Relaxed structures: LaNiSb

In LaNiSb, every Sb atom was replaced by As, Sn or Bi. Each began in the structure of LaNiSb, and the atoms and the lattice relaxed within its symmetry.

LaNiSb (P63/mmc), relaxed in PBEsol (VASP):
{"group": "P6_3/mmc", "cell": {"a": 4.368, "c": 8.332}, "sites": [["La", "2a", 0, 0, 0], ["Ni", "2c", "1/3", "2/3", 0.25], ["Sb", "2d", "1/3", "2/3", 0.75]]}

LaNiSb (P63/mmc), relaxed in rMS-RPBEl (VASP):
{"group": "P6_3/mmc", "cell": {"a": 4.383, "c": 8.51}, "sites": [["La", "2a", 0, 0, 0], ["Ni", "2c", "1/3", "2/3", 0.25], ["Sb", "2d", "1/3", "2/3", 0.75]]}

LaNiAs (P63/mmc), relaxed in PBEsol (VASP):
{"group": "P6_3/mmc", "cell": {"a": 4.122, "c": 8.106}, "sites": [["As", "2d", "1/3", "2/3", 0.75], ["La", "2a", 0, 0, 0], ["Ni", "2c", "1/3", "2/3", 0.25]]}

LaNiAs (P63/mmc), relaxed in rMS-RPBEl (VASP):
{"group": "P6_3/mmc", "cell": {"a": 4.148, "c": 8.221}, "sites": [["As", "2d", "1/3", "2/3", 0.75], ["La", "2a", 0, 0, 0], ["Ni", "2c", "1/3", "2/3", 0.25]]}

LaNiSn (P63/mmc), unstable to distortion according to a learned potential, relaxed in r2SCAN (VASP) (doubtful: it relaxed to a cell whose proportions differ from the given one's by over 8%):
{"group": "P6_3/mmc", "cell": {"a": 4.415, "c": 8.693}, "sites": [["La", "2a", 0, 0, 0], ["Ni", "2c", "1/3", "2/3", 0.25], ["Sn", "2d", "1/3", "2/3", 0.75]]}

LaNiSn (P63/mmc), unstable to distortion according to a learned potential, relaxed in rMS-RPBEl (VASP):
{"group": "P6_3/mmc", "cell": {"a": 4.498, "c": 8.166}, "sites": [["La", "2a", 0, 0, 0], ["Ni", "2c", "1/3", "2/3", 0.25], ["Sn", "2d", "1/3", "2/3", 0.75]]}

LaNiBi (P63/mmc), unstable to distortion according to a learned potential, relaxed in r2SCAN (VASP):
{"group": "P6_3/mmc", "cell": {"a": 4.519, "c": 8.479}, "sites": [["Bi", "2d", "1/3", "2/3", 0.75], ["La", "2a", 0, 0, 0], ["Ni", "2c", "1/3", "2/3", 0.25]]}

LaNiBi (P63/mmc), unstable to distortion according to a learned potential, relaxed in rMS-RPBEl (VASP):
{"group": "P6_3/mmc", "cell": {"a": 4.512, "c": 8.451}, "sites": [["Bi", "2d", "1/3", "2/3", 0.75], ["La", "2a", 0, 0, 0], ["Ni", "2c", "1/3", "2/3", 0.25]]}

LaNiAs (P63/mmc), held on the lattice of LaNiSb, spin-polarized, relaxed in PBEsol (VASP):
{"group": "P6_3/mmc", "cell": {"a": 4.368, "c": 8.332}, "sites": [["As", "2d", "1/3", "2/3", 0.75], ["La", "2a", 0, 0, 0], ["Ni", "2c", "1/3", "2/3", 0.25]]}

LaNiAs (P63/mmc), held on the lattice of LaNiSb, spin-polarized, relaxed in r2SCAN (VASP):
{"group": "P6_3/mmc", "cell": {"a": 4.399, "c": 8.522}, "sites": [["As", "2d", "1/3", "2/3", 0.75], ["La", "2a", 0, 0, 0], ["Ni", "2c", "1/3", "2/3", 0.25]]}

LaNiAs (P63/mmc), held on the lattice of LaNiSb, spin-polarized, relaxed in rMS-RPBEl (VASP):
{"group": "P6_3/mmc", "cell": {"a": 4.383, "c": 8.509}, "sites": [["As", "2d", "1/3", "2/3", 0.75], ["La", "2a", 0, 0, 0], ["Ni", "2c", "1/3", "2/3", 0.25]]}
